Relaxed structures: InAs

Biaxial strain was applied to InAs in the (110) plane. Positive strain is tensile. The atoms and the rest of the lattice relaxed, so that the only stress is the imposed one.

InAs (F-43m), +1% biaxial strain in the (110) plane, relaxed in PBE (GPAW):
{"group": "Imm2", "cell": {"a": 4.336, "b": 4.409, "c": 6.235}, "sites": [["As", "2b", 0, 0.5, 0.7513], ["In", "2a", 0, 0, 0.9987]]}

InAs (F-43m), +2% biaxial strain in the (110) plane, relaxed in PBE (GPAW):
{"group": "Imm2", "cell": {"a": 4.31, "b": 4.453, "c": 6.297}, "sites": [["As", "2b", 0, 0.5, 0.2476], ["In", "2a", 0, 0, 0.0024]]}

InAs (F-43m), +3% biaxial strain in the (110) plane, relaxed in PBE (GPAW):
{"group": "Imm2", "cell": {"a": 4.287, "b": 4.496, "c": 6.359}, "sites": [["As", "2b", 0, 0.5, 0.7532], ["In", "2a", 0, 0, 0.9968]]}

InAs (F-43m), +3% biaxial strain in the (110) plane, other dimensions held, relaxed in PBE (GPAW):
{"group": "Imm2", "cell": {"a": 4.365, "b": 4.496, "c": 6.359}, "sites": [["As", "2b", 0, 0.5, 0.7519], ["In", "2a", 0, 0, 0.9981]]}
